Relaxed structures: NaFeO2

One point defect at a time was put into NaFeO2: Fe vacancy; Li interstitial. The perfect cell has 32 atoms. Its lattice was held, and the atoms relaxed.

NaFeO2 (P41212), spin-polarized, relaxed in PBEsol (VASP):
{"group": "P4_12_12", "cell": {"a": 5.557, "c": 7.079}, "sites": [["Fe", "4a", 0.1861, 0.1861, 0.5], ["Na", "4a", 0.1958, 0.1958, 0], ["O", "8b", 0.1401, 0.7757, 0.9603]]}

A neutral Fe vacancy in NaFeO2 (P41212), 32-atom cell, spin-polarized, relaxed in PBEsol (VASP):
{"group": "C2", "cell": {"a": 16.193, "b": 7.858, "c": 7.858, "beta": 119.03}, "sites": [["Fe", "2a", 0, 0.8614, 0], ["Fe", "4c", 0.1267, 0.1771, 0.2904], ["Fe", "4c", 0.1357, 0.6963, 0.8367], ["Fe", "4c", 0.2449, 0.9987, 0.7326], ["Na", "2a", 0, 0.4739, 0], ["Na", "2b", 0, 0.025, 0.5], ["Na", "4c", 0.1081, 0.6516, 0.4379], ["Na", "4c", 0.1269, 0.264, 0.8789], ["Na", "4c", 0.2473, 0.8801, 0.3047], ["O", "4c", 0.0257, 0.7184, 0.8476], ["O", "4c", 0.0288, 0.2186, 0.3112], ["O", "4c", 0.1024, 0.9959, 0.1422], ["O", "4c", 0.1364, 0.5138, 0.7174], ["O", "4c", 0.1402, 0.8686, 0.685], ["O", "4c", 0.1504, 0.3626, 0.1829], ["O", "4c", 0.2302, 0.6652, 0.0827], ["O", "4c", 0.2341, 0.1223, 0.5213]]}

A neutral Li interstitial in NaFeO2 (P41212), 32-atom cell, spin-polarized, relaxed in PBEsol (VASP):
33
Lattice="-5.5567 -5.5567 0 5.5567 -5.5567 0 0 5.5567 7.0794" pbc="T T T"
O -3.312 -4.13 0.579
O 2.07 -3.99 0.59
Fe 0.442 -9.494 0.848
Fe 0.252 -3.846 0.944
Na 2.242 -1.615 0.872
Na 2.569 -7.365 0.976
O 0.172 -7.7 1.197
O -0.094 -2.056 1.274
Na 3.492 -3.925 2.437
O 0.088 0.747 2.442
O -0.117 -4.925 2.45
Fe -0.397 -6.775 2.682
Na -2.602 -4.762 2.665
Fe -0.48 -0.985 2.741
O 3.347 -1.528 2.962
O -2.33 -0.875 2.996
Li 1.594 -5.343 3.469
O 0.725 -7.114 4.157
O 0.471 -1.554 4.218
O 2.311 -3.834 4.544
Na -0.24 -3.707 4.501
Fe 2.266 -1.945 4.457
Fe -2.984 -1.837 4.489
Na 0.502 1.608 4.492
O -2.714 -3.663 4.668
O 2.747 -0.899 5.927
O -2.499 -0.866 5.971
Fe -2.449 0.978 6.088
Na -0.468 4.235 6.15
Na -0.168 -0.979 6.343
Fe 3.068 0.906 6.254
O -0.654 1.354 6.426
O -0.681 -4.555 6.607
